Crystal record: Mn2AlP2 (Cmmm)

This crystal was derived from Mn2AlB2 (Cmmm) by replacing B by P.

How was it computed?
Structure relaxed by PBE in the program Quantum ESPRESSO. Also run on that structure: r2SCAN (VASP). Relaxed separately: the machine-learned potential MACE-MPA-0.

Computing times, on virtual CPUs of a shared server
Method | k-points | One run
PBE (Quantum ESPRESSO) | 12×11×11 | 2.9 min on 16 CPUs
r2SCAN (VASP) | 12×11×11 | not given
MACE-MPA-0 | n/a | under 1 s on 1 CPU
One run is the wall time to compute the 5-atom cell from scratch, at fixed geometry with those k-points, plus any analysis of its bands, orbitals and charges, which differs between methods.

An atom moved by 0.8 Å as the cell relaxed, so its bonds may not be those that it was built with. The cell's proportions changed by 45% as it relaxed. A machine-learned potential finds that this structure, once disturbed, distorts and gains at least 386 meV per atom. The density of states is a broadened average over interpolated bands, and can be 20% or more from the value at the Fermi level itself. The formation energy's elemental references include antiferromagnetic fcc Mn and orthorhombic P. Bulk Mn2AlP2 was computed with parallel spins. At its relaxed geometry under PBE, one antiparallel start ends about 165 meV per magnetic atom higher, and no other order was tried.

Where are the atoms?
The crystal is orthorhombic (Cmmm). Its primitive cell in JSON:
{"lattice_angstrom": [[0.0, -2.7091, 0.0], [-3.7839, 0.0, 0.0], [-1.8919, 0.0, -7.6756]], "species": ["P", "P", "Al", "Mn", "Mn"], "fractional": [[0.0, 0.1658, 0.6684], [0.0, 0.8342, 0.3316], [0.0, 0.0, 0.0], [0.5, 0.6987, 0.6026], [0.5, 0.3013, 0.3974]]}

What does the calculation predict?
Property | Method and value
Formation energy (eV/atom) | PBE gives −0.029, MACE-MPA-0 gives −0.056
Spin moment per atom (μB) | PBE gives 0.75, r2SCAN gives 1.04
Volume per atom (Å³) | PBE gives 15.74, MACE-MPA-0 gives 14.57
Density of states at E_F (states/eV per atom) | PBE gives 0.72, r2SCAN gives 0.55

It has no band gap in PBE, and the states at the Fermi level are mainly Mn d.

What is known of its stability?
At 0 K, MACE-MPA-0 finds it unstable against strain.